Relaxed structures: HfZr3N4

One point defect at a time was put into HfZr3N4: N vacancy (next to 6 Zr); Zr vacancy (site 1 of 2); Hf-on-Zr antisite (site 2 of 2). The perfect cell has 32 atoms. Its lattice was held, and the atoms relaxed.

HfZr3N4 (P-6m2), relaxed in r2SCAN:
{"group": "P-6m2", "cell": {"a": 3.176, "c": 10.943}, "sites": [["Hf", "1b", 0, 0, 0.5], ["N", "2h", "1/3", "2/3", 0.1256], ["N", "2h", "1/3", "2/3", 0.3775], ["Zr", "1a", 0, 0, 0], ["Zr", "2i", "2/3", "1/3", 0.2508]]}

HfZr3N4 (P-6m2), relaxed in r2SCAN+D3(BJ)-ATM:
{"group": "P-6m2", "cell": {"a": 3.169, "c": 10.919}, "sites": [["Hf", "1b", 0, 0, 0.5], ["N", "2h", "1/3", "2/3", 0.1256], ["N", "2h", "1/3", "2/3", 0.3775], ["Zr", "1a", 0, 0, 0], ["Zr", "2i", "2/3", "1/3", 0.2508]]}

A neutral N vacancy (next to 6 Zr) in HfZr3N4 (P-6m2), 32-atom cell, relaxed in r2SCAN:
{"group": "P3m1", "cell": {"a": 6.351, "c": 10.943}, "sites": [["Hf", "1b", "1/3", "2/3", 0.377], ["Hf", "3d", 0.3331, 0.1665, 0.3737], ["N", "1a", 0, 0, 0.2485], ["N", "1a", 0, 0, 0.4971], ["N", "1a", 0, 0, 0.754], ["N", "3d", 0.0002, 0.5001, 0.0006], ["N", "3d", 0.0004, 0.5002, 0.4974], ["N", "3d", 0.0005, 0.5002, 0.7489], ["N", "3d", 0.5004, 0.0009, 0.253], ["Zr", "1b", "1/3", "2/3", 0.8773], ["Zr", "1c", "2/3", "1/3", 0.1234], ["Zr", "1c", "2/3", "1/3", 0.6222], ["Zr", "3d", 0.1664, 0.3329, 0.6256], ["Zr", "3d", 0.1699, 0.3397, 0.1275], ["Zr", "3d", 0.3397, 0.1698, 0.8732]]}

A neutral N vacancy (next to 6 Zr) in HfZr3N4 (P-6m2), 32-atom cell, relaxed in PBEsol:
{"group": "P3m1", "cell": {"a": 6.31, "c": 10.852}, "sites": [["Hf", "1b", "1/3", "2/3", 0.3768], ["Hf", "3d", 0.333, 0.1665, 0.3735], ["N", "1a", 0, 0, 0.2476], ["N", "1a", 0, 0, 0.4975], ["N", "1a", 0, 0, 0.7545], ["N", "3d", 0.0001, 0.5, 0.749], ["N", "3d", 0.0002, 0.5001, 0.0006], ["N", "3d", 0.0003, 0.5002, 0.4978], ["N", "3d", 0.5002, 0.0004, 0.2525], ["Zr", "1b", "1/3", "2/3", 0.877], ["Zr", "1c", "2/3", "1/3", 0.1236], ["Zr", "1c", "2/3", "1/3", 0.6226], ["Zr", "3d", 0.1664, 0.3329, 0.6258], ["Zr", "3d", 0.1698, 0.3396, 0.1279], ["Zr", "3d", 0.3396, 0.1698, 0.8728]]}

A neutral N vacancy (next to 6 Zr) in HfZr3N4 (P-6m2), 32-atom cell, relaxed in r2SCAN+D3(BJ)-ATM:
{"group": "P3m1", "cell": {"a": 6.338, "c": 10.919}, "sites": [["Hf", "1b", "1/3", "2/3", 0.3769], ["Hf", "3d", 0.3331, 0.1665, 0.3737], ["N", "1a", 0, 0, 0.2484], ["N", "1a", 0, 0, 0.4971], ["N", "1a", 0, 0, 0.7541], ["N", "3d", 0.0002, 0.5001, 0.0006], ["N", "3d", 0.0004, 0.5002, 0.4974], ["N", "3d", 0.0004, 0.5002, 0.749], ["N", "3d", 0.5004, 0.0008, 0.253], ["Zr", "1b", "1/3", "2/3", 0.8773], ["Zr", "1c", "2/3", "1/3", 0.1234], ["Zr", "1c", "2/3", "1/3", 0.6223], ["Zr", "3d", 0.1664, 0.3329, 0.6256], ["Zr", "3d", 0.1698, 0.3395, 0.1273], ["Zr", "3d", 0.3394, 0.1697, 0.8734]]}

A neutral Zr vacancy (site 1 of 2) in HfZr3N4 (P-6m2), 32-atom cell, relaxed in r2SCAN:
{"group": "P3m1", "cell": {"a": 6.351, "c": 10.943}, "sites": [["Hf", "1a", 0, 0, 0.3798], ["Hf", "3d", 0.0066, 0.5033, 0.3711], ["N", "1c", "2/3", "1/3", 0.0023], ["N", "1c", "2/3", "1/3", 0.2505], ["N", "1c", "2/3", "1/3", 0.4962], ["N", "1c", "2/3", "1/3", 0.7502], ["N", "3d", 0.1583, 0.3165, 0.996], ["N", "3d", 0.1589, 0.3178, 0.2572], ["N", "3d", 0.1672, 0.3344, 0.4989], ["N", "3d", 0.1677, 0.3354, 0.7488], ["Zr", "1a", 0, 0, 0.8695], ["Zr", "1b", "1/3", "2/3", 0.6245], ["Zr", "3d", 0.0061, 0.5031, 0.879], ["Zr", "3d", 0.321, 0.1605, 0.1251], ["Zr", "3d", 0.3352, 0.1676, 0.6244]]}

A neutral Zr vacancy (site 1 of 2) in HfZr3N4 (P-6m2), 32-atom cell, relaxed in PBEsol:
{"group": "P3m1", "cell": {"a": 6.31, "c": 10.852}, "sites": [["Hf", "1a", 0, 0, 0.3796], ["Hf", "3d", 0.0051, 0.5026, 0.371], ["N", "1c", "2/3", "1/3", 0.0023], ["N", "1c", "2/3", "1/3", 0.2501], ["N", "1c", "2/3", "1/3", 0.4968], ["N", "1c", "2/3", "1/3", 0.7503], ["N", "3d", 0.159, 0.3181, 0.9963], ["N", "3d", 0.1596, 0.3192, 0.2564], ["N", "3d", 0.1675, 0.3351, 0.4992], ["N", "3d", 0.1679, 0.3357, 0.7488], ["Zr", "1a", 0, 0, 0.87], ["Zr", "1b", "1/3", "2/3", 0.6246], ["Zr", "3d", 0.0047, 0.5023, 0.8791], ["Zr", "3d", 0.3226, 0.1613, 0.1251], ["Zr", "3d", 0.3351, 0.1676, 0.6244]]}

A neutral Zr vacancy (site 1 of 2) in HfZr3N4 (P-6m2), 32-atom cell, relaxed in r2SCAN+D3(BJ)-ATM:
{"group": "P3m1", "cell": {"a": 6.338, "c": 10.919}, "sites": [["Hf", "1c", "2/3", "1/3", 0.3798], ["Hf", "3d", 0.1634, 0.3268, 0.3711], ["N", "1b", "1/3", "2/3", 0.0024], ["N", "1b", "1/3", "2/3", 0.2504], ["N", "1b", "1/3", "2/3", 0.4962], ["N", "1b", "1/3", "2/3", 0.7502], ["N", "3d", 0.3314, 0.1657, 0.7488], ["N", "3d", 0.3323, 0.1661, 0.4989], ["N", "3d", 0.3485, 0.1742, 0.257], ["N", "3d", 0.3497, 0.1749, 0.9961], ["Zr", "1a", 0, 0, 0.6245], ["Zr", "1c", "2/3", "1/3", 0.8696], ["Zr", "3d", 0.0019, 0.501, 0.6244], ["Zr", "3d", 0.1636, 0.3273, 0.879], ["Zr", "3d", 0.506, 0.012, 0.1251]]}

A neutral Hf-on-Zr antisite (site 2 of 2) in HfZr3N4 (P-6m2), 32-atom cell, relaxed in r2SCAN:
{"group": "P-6m2", "cell": {"a": 6.351, "c": 10.943}, "sites": [["Hf", "1a", 0, 0, 0], ["Hf", "1b", 0, 0, 0.5], ["Hf", "3j", 0.0001, 0.5, 0], ["N", "2i", "2/3", "1/3", 0.1224], ["N", "2i", "2/3", "1/3", 0.3745], ["N", "6n", 0.1649, 0.3299, 0.3753], ["N", "6n", 0.1668, 0.3335, 0.1227], ["Zr", "2h", "1/3", "2/3", 0.2498], ["Zr", "3k", 0.5001, 0.0002, 0.5], ["Zr", "6n", 0.3335, 0.1667, 0.2493]]}

A neutral Hf-on-Zr antisite (site 2 of 2) in HfZr3N4 (P-6m2), 32-atom cell, relaxed in PBEsol:
{"group": "P-6m2", "cell": {"a": 6.31, "c": 10.852}, "sites": [["Hf", "1a", 0, 0, 0], ["Hf", "1b", 0, 0, 0.5], ["Hf", "3j", 0, 0.5, 0], ["N", "2i", "2/3", "1/3", 0.1228], ["N", "2i", "2/3", "1/3", 0.3745], ["N", "6n", 0.1653, 0.3305, 0.3752], ["N", "6n", 0.1668, 0.3336, 0.1231], ["Zr", "2h", "1/3", "2/3", 0.2498], ["Zr", "3k", 0.5002, 0.0003, 0.5], ["Zr", "6n", 0.3334, 0.1667, 0.2494]]}

A neutral Hf-on-Zr antisite (site 2 of 2) in HfZr3N4 (P-6m2), 32-atom cell, relaxed in r2SCAN+D3(BJ)-ATM:
{"group": "P-6m2", "cell": {"a": 6.338, "c": 10.919}, "sites": [["Hf", "1a", 0, 0, 0], ["Hf", "1b", 0, 0, 0.5], ["Hf", "3j", 0.0001, 0.5, 0], ["N", "2i", "2/3", "1/3", 0.1224], ["N", "2i", "2/3", "1/3", 0.3745], ["N", "6n", 0.165, 0.3299, 0.3753], ["N", "6n", 0.1668, 0.3335, 0.1227], ["Zr", "2h", "1/3", "2/3", 0.2498], ["Zr", "3k", 0.5001, 0.0002, 0.5], ["Zr", "6n", 0.3335, 0.1667, 0.2493]]}
